Relaxed structures: RhPtNiAl3

The amount of Fe in RhPtNiAl3 was varied, by putting it in place of one Al atom (14-fold site) in cells of 24 and 12 atoms. In each cell the atoms and the lattice relaxed.

Fe substituting for Al (14-fold site) in RhPtNiAl3 (P4mm), 8.33% Fe, spin-polarized, relaxed in PBEsol (VASP):
{"group": "I4mm", "cell": {"a": 5.853, "c": 18.266}, "sites": [["Al", "2a", 0, 0, 0.0095], ["Al", "2a", 0, 0, 0.1623], ["Al", "2a", 0, 0, 0.3283], ["Al", "2a", 0, 0, 0.5109], ["Al", "2a", 0, 0, 0.828], ["Al", "4b", 0, 0.5, 0.0092], ["Al", "4b", 0, 0.5, 0.1621], ["Al", "4b", 0, 0.5, 0.3285], ["Fe", "2a", 0, 0, 0.6587], ["Ni", "8c", 0.2492, 0.2492, 0.0859], ["Pt", "8c", 0.2498, 0.2498, 0.4184], ["Rh", "8c", 0.2496, 0.2496, 0.7463]]}

Fe substituting for Al (14-fold site) in RhPtNiAl3 (P4mm), 16.7% Fe, spin-polarized, relaxed in PBEsol (VASP):
12
Lattice="-2.9178 -2.9178 0 -2.9178 2.9178 0 2.9178 0 -9.1594" pbc="T T T"
Rh -2.918 0 -9.085
Rh 0 0 -9.085
Al -1.459 -1.459 -7.557
Fe -1.459 1.459 -7.483
Ni -2.918 0 -6.171
Ni 0 0 -6.171
Al -1.459 1.459 -4.789
Al -1.459 -1.459 -4.749
Pt -2.918 0 -3.09
Pt 0 0 -3.09
Al -1.459 -1.459 -1.409
Al -1.459 1.459 -1.437
